Relaxed structures: MgSiAs2

In MgSiAs2, one Mg atom in 10 was replaced by Na, Mn or Sn. All runs used one cell of 40 atoms, in which the atoms and the lattice relaxed.

MgSiAs2 (I-42d), relaxed in r2SCAN+rVV10:
{"group": "I-42d", "cell": {"a": 5.908, "c": 10.633}, "sites": [["As", "8d", 0.2136, 0.75, 0.625], ["Mg", "4a", 0, 0, 0], ["Si", "4b", 0, 0, 0.5]]}

Na substituting for Mg in MgSiAs2 (I-42d), 1 in 10, relaxed in r2SCAN:
{"group": "I-4", "cell": {"a": 13.379, "c": 10.518}, "sites": [["As", "8g", 0.0361, 0.8586, 0.8747], ["As", "8g", 0.0455, 0.3267, 0.6228], ["As", "8g", 0.0581, 0.3665, 0.1228], ["As", "8g", 0.0606, 0.841, 0.3741], ["As", "8g", 0.234, 0.2557, 0.8757], ["Mg", "2b", 0, 0, 0.5], ["Mg", "8g", 0.0988, 0.6995, 0.9979], ["Mg", "8g", 0.1024, 0.2031, 0.2489], ["Na", "2d", 0, 0.5, 0.75], ["Si", "2a", 0, 0, 0], ["Si", "2c", 0, 0.5, 0.25], ["Si", "8g", 0.0994, 0.7012, 0.5016], ["Si", "8g", 0.1001, 0.1954, 0.7497]]}

Na substituting for Mg in MgSiAs2 (I-42d), 1 in 10, relaxed in PBEsol:
{"group": "I-4", "cell": {"a": 13.441, "c": 10.36}, "sites": [["As", "8g", 0.0364, 0.8588, 0.8745], ["As", "8g", 0.0454, 0.3266, 0.6235], ["As", "8g", 0.0582, 0.3667, 0.1227], ["As", "8g", 0.06, 0.8406, 0.3741], ["As", "8g", 0.2336, 0.2552, 0.8764], ["Mg", "2b", 0, 0, 0.5], ["Mg", "8g", 0.0984, 0.6992, 0.9973], ["Mg", "8g", 0.1031, 0.2036, 0.2491], ["Na", "2d", 0, 0.5, 0.75], ["Si", "2a", 0, 0, 0], ["Si", "2c", 0, 0.5, 0.25], ["Si", "8g", 0.0994, 0.7012, 0.5019], ["Si", "8g", 0.1001, 0.1946, 0.7496]]}

Na substituting for Mg in MgSiAs2 (I-42d), 1 in 10, relaxed in r2SCAN+rVV10:
{"group": "I-4", "cell": {"a": 13.37, "c": 10.436}, "sites": [["As", "8g", 0.0362, 0.8586, 0.8746], ["As", "8g", 0.0454, 0.327, 0.6234], ["As", "8g", 0.0581, 0.3665, 0.1227], ["As", "8g", 0.0603, 0.8409, 0.3742], ["As", "8g", 0.2342, 0.2554, 0.8759], ["Mg", "2b", 0, 0, 0.5], ["Mg", "8g", 0.0986, 0.6993, 0.9974], ["Mg", "8g", 0.1025, 0.2032, 0.2488], ["Na", "2d", 0, 0.5, 0.75], ["Si", "2a", 0, 0, 0], ["Si", "2c", 0, 0.5, 0.25], ["Si", "8g", 0.0994, 0.7012, 0.5019], ["Si", "8g", 0.1002, 0.1952, 0.7498]]}

Na substituting for Mg in MgSiAs2 (I-42d), 1 in 10, relaxed in HSE06:
{"group": "I-4", "cell": {"a": 13.391, "c": 10.511}, "sites": [["As", "8g", 0.0358, 0.8587, 0.8747], ["As", "8g", 0.0456, 0.3264, 0.6229], ["As", "8g", 0.0583, 0.3668, 0.1229], ["As", "8g", 0.0607, 0.8408, 0.3742], ["As", "8g", 0.2338, 0.2558, 0.8757], ["Mg", "2b", 0, 0, 0.5], ["Mg", "8g", 0.0986, 0.6995, 0.998], ["Mg", "8g", 0.1026, 0.2031, 0.249], ["Na", "2d", 0, 0.5, 0.75], ["Si", "2a", 0, 0, 0], ["Si", "2c", 0, 0.5, 0.25], ["Si", "8g", 0.0995, 0.7012, 0.5017], ["Si", "8g", 0.1001, 0.1951, 0.7498]]}

Mn substituting for Mg in MgSiAs2 (I-42d), 1 in 10, spin-polarized, relaxed in r2SCAN:
{"group": "I-4", "cell": {"a": 13.197, "c": 10.706}, "sites": [["As", "8g", 0.0352, 0.8574, 0.8747], ["As", "8g", 0.0413, 0.338, 0.6284], ["As", "8g", 0.0571, 0.3643, 0.1253], ["As", "8g", 0.0653, 0.8427, 0.376], ["As", "8g", 0.236, 0.2567, 0.8758], ["Mg", "2b", 0, 0, 0.5], ["Mg", "8g", 0.0993, 0.6991, 0.9982], ["Mg", "8g", 0.0995, 0.1997, 0.2506], ["Mn", "2d", 0, 0.5, 0.75], ["Si", "2a", 0, 0, 0], ["Si", "2c", 0, 0.5, 0.25], ["Si", "8g", 0.1002, 0.6993, 0.5006], ["Si", "8g", 0.1004, 0.2005, 0.7503]]}

Mn substituting for Mg in MgSiAs2 (I-42d), 1 in 10, spin-polarized, relaxed in PBEsol:
{"group": "I-4", "cell": {"a": 13.201, "c": 10.629}, "sites": [["As", "8g", 0.035, 0.8574, 0.8744], ["As", "8g", 0.0397, 0.3402, 0.6318], ["As", "8g", 0.0569, 0.364, 0.1255], ["As", "8g", 0.0659, 0.8427, 0.3769], ["As", "8g", 0.2366, 0.2562, 0.8766], ["Mg", "2b", 0, 0, 0.5], ["Mg", "8g", 0.0989, 0.6979, 0.9961], ["Mg", "8g", 0.099, 0.1993, 0.251], ["Mn", "2d", 0, 0.5, 0.75], ["Si", "2a", 0, 0, 0], ["Si", "2c", 0, 0.5, 0.25], ["Si", "8g", 0.1004, 0.6988, 0.5011], ["Si", "8g", 0.1009, 0.201, 0.7505]]}

Mn substituting for Mg in MgSiAs2 (I-42d), 1 in 10, spin-polarized, relaxed in r2SCAN+rVV10:
{"group": "I-4", "cell": {"a": 13.175, "c": 10.65}, "sites": [["As", "8g", 0.0353, 0.3573, 0.1246], ["As", "8g", 0.0413, 0.8382, 0.8785], ["As", "8g", 0.0571, 0.8642, 0.3753], ["As", "8g", 0.0652, 0.3427, 0.6261], ["As", "8g", 0.2361, 0.7566, 0.1258], ["Mg", "2d", 0, 0.5, 0.75], ["Mg", "8g", 0.0993, 0.199, 0.248], ["Mg", "8g", 0.0995, 0.6997, 0.5006], ["Mn", "2a", 0, 0, 0], ["Si", "2b", 0, 0, 0.5], ["Si", "2c", 0, 0.5, 0.25], ["Si", "8g", 0.1002, 0.1993, 0.7506], ["Si", "8g", 0.1004, 0.7005, 0.0003]]}

Mn substituting for Mg in MgSiAs2 (I-42d), 1 in 10, spin-polarized, relaxed in HSE06:
{"group": "I-4", "cell": {"a": 13.219, "c": 10.698}, "sites": [["As", "8g", 0.035, 0.8575, 0.8748], ["As", "8g", 0.0417, 0.3366, 0.6271], ["As", "8g", 0.0573, 0.3647, 0.1252], ["As", "8g", 0.0653, 0.8425, 0.3757], ["As", "8g", 0.2355, 0.2571, 0.8755], ["Mg", "2b", 0, 0, 0.5], ["Mg", "8g", 0.0996, 0.6994, 0.9988], ["Mg", "8g", 0.0997, 0.1998, 0.2504], ["Mn", "2d", 0, 0.5, 0.75], ["Si", "2a", 0, 0, 0], ["Si", "2c", 0, 0.5, 0.25], ["Si", "8g", 0.1002, 0.6995, 0.5004], ["Si", "8g", 0.1003, 0.2003, 0.7502]]}

Sn substituting for Mg in MgSiAs2 (I-42d), 1 in 10, relaxed in r2SCAN:
{"group": "I-4", "cell": {"a": 13.383, "c": 10.593}, "sites": [["As", "8g", 0.0372, 0.8583, 0.8753], ["As", "8g", 0.0475, 0.324, 0.6138], ["As", "8g", 0.0577, 0.366, 0.1242], ["As", "8g", 0.0614, 0.8415, 0.3727], ["As", "8g", 0.2323, 0.2576, 0.8739], ["Mg", "2b", 0, 0, 0.5], ["Mg", "8g", 0.0999, 0.7028, 0.0037], ["Mg", "8g", 0.1027, 0.2028, 0.2504], ["Si", "2a", 0, 0, 0], ["Si", "2c", 0, 0.5, 0.25], ["Si", "8g", 0.0985, 0.1957, 0.7503], ["Si", "8g", 0.1002, 0.7014, 0.4982], ["Sn", "2d", 0, 0.5, 0.75]]}

Sn substituting for Mg in MgSiAs2 (I-42d), 1 in 10, relaxed in PBEsol:
{"group": "I-4", "cell": {"a": 13.427, "c": 10.447}, "sites": [["As", "8g", 0.0376, 0.8589, 0.8744], ["As", "8g", 0.0473, 0.3255, 0.6142], ["As", "8g", 0.0574, 0.3656, 0.1247], ["As", "8g", 0.0619, 0.8411, 0.3738], ["As", "8g", 0.2318, 0.2573, 0.874], ["Mg", "2b", 0, 0, 0.5], ["Mg", "8g", 0.0995, 0.7034, 0.0035], ["Mg", "8g", 0.1026, 0.2031, 0.252], ["Si", "2a", 0, 0, 0], ["Si", "2c", 0, 0.5, 0.25], ["Si", "8g", 0.0983, 0.1957, 0.7499], ["Si", "8g", 0.1008, 0.7005, 0.4984], ["Sn", "2d", 0, 0.5, 0.75]]}

Sn substituting for Mg in MgSiAs2 (I-42d), 1 in 10, relaxed in r2SCAN+rVV10:
{"group": "I-4", "cell": {"a": 13.374, "c": 10.506}, "sites": [["As", "8g", 0.0374, 0.8584, 0.8751], ["As", "8g", 0.0476, 0.3242, 0.6138], ["As", "8g", 0.0576, 0.3659, 0.1241], ["As", "8g", 0.0613, 0.8414, 0.3729], ["As", "8g", 0.2323, 0.2574, 0.8739], ["Mg", "2b", 0, 0, 0.5], ["Mg", "8g", 0.0998, 0.7029, 0.0036], ["Mg", "8g", 0.1027, 0.2029, 0.2506], ["Si", "2a", 0, 0, 0], ["Si", "2c", 0, 0.5, 0.25], ["Si", "8g", 0.0985, 0.1955, 0.7502], ["Si", "8g", 0.1003, 0.7013, 0.4983], ["Sn", "2d", 0, 0.5, 0.75]]}

Sn substituting for Mg in MgSiAs2 (I-42d), 1 in 10, relaxed in HSE06:
{"group": "I-4", "cell": {"a": 13.396, "c": 10.584}, "sites": [["As", "8g", 0.037, 0.8585, 0.8752], ["As", "8g", 0.0474, 0.3237, 0.6136], ["As", "8g", 0.0579, 0.3663, 0.1242], ["As", "8g", 0.0618, 0.8414, 0.3726], ["As", "8g", 0.2318, 0.2577, 0.8739], ["Mg", "2b", 0, 0, 0.5], ["Mg", "8g", 0.1, 0.7029, 0.0039], ["Mg", "8g", 0.1027, 0.2029, 0.2507], ["Si", "2a", 0, 0, 0], ["Si", "2c", 0, 0.5, 0.25], ["Si", "8g", 0.0984, 0.1957, 0.7501], ["Si", "8g", 0.1002, 0.7014, 0.4982], ["Sn", "2d", 0, 0.5, 0.75]]}
